BaAuIn2Ge (I4mm)

BaAuIn2Ge was modelled from BaAuAl2Ge (I4mm) by replacing Al by In.

Method
We optimised the atoms and lattice with plane-wave r2SCAN in our DFT code, keeping the symmetry. For comparison we relaxed it with the hybrid HSE06 (our DFT code).

Computing times, on virtual CPUs of a shared AMD EPYC server
Method | k-points | One run
r2SCAN (our DFT code) | 9×9×9 | 80 s on 1 CPU
r2SCAN+D3(BJ) (VASP) | 9×9×9 | not given
OFR2 (VASP) | 9×9×9 | not given
HSE06 (our DFT code) | 7×7×7 | 69 s on 6 CPUs
One run is the wall time to compute the 5-atom cell from scratch, at fixed geometry with those k-points, plus any analysis of its bands, orbitals and charges, which differs between methods.

The plasma energy is the unscreened one, from the bands' slopes on the Fermi surface, which was sampled on a fine grid of its own, and not on the k-mesh. It is not the plasmon's energy, which is shifted by transitions between bands. Among metals that have been measured, Drude fits to optical data mostly come within 10% of such values for simple and noble metals. They are up to about 40% lower for transition metals and their compounds, and lower still for strongly correlated ones. The mean over directions is a root mean square, and can be far from the value in any one direction: here the values in the basal plane and along c differ by a factor of up to 1.9. Spin-orbit coupling can matter with Au: in tests on metals with 5d elements, it lowered the plasma energy by 5% typically and 17% at most. The resistivity is only the part that phonons cause in a perfect, ordered crystal, by the Boltzmann equation with harmonic phonons and no thermal expansion. In tests, half of 74 compounds measured 1.1 to 2 times r2SCAN's value, or 1.2 to 2.1 times PBEsol's, in part from their defects. A quarter measured more, carbides often several times as much, and a few about a third less than was computed. Spin-orbit coupling is left out, and can matter with Au: in tests with Ta, W, Re, Ir and Pt, leaving it out put the resistivity 4 to 36% low. The mean over directions is the inverse of the mean conductivity, and is near a polycrystal's value. HSE06 tends to make a metal's bands too wide and its moments too large, so a GGA is often nearer to measurement.

Structure
Tetragonal, I4mm (No. 107), with a = 4.705 Å, c = 11.732 Å
In 4b (0, 1/2, 0.2559)
Ge 2a (0, 0, 0.4052)
Ba 2a (0, 0, 0.0037)
Au 2a (0, 0, 0.6249)

Stability
At 0 K, r2SCAN finds no imaginary vibration in a supercell of 135 atoms.

Properties
Property | r2SCAN | HSE06
Formation energy (eV/atom) | −0.601 | −0.554
Volume per atom (Å³) | 25.97 | 25.97
Resistivity from phonons at 300 K (mean over directions), in μΩ cm | 22.6 | n/a
Drude plasma energy (mean over directions), in eV | 4.34 | n/a

It has no band gap in r2SCAN. It has none in HSE06 either.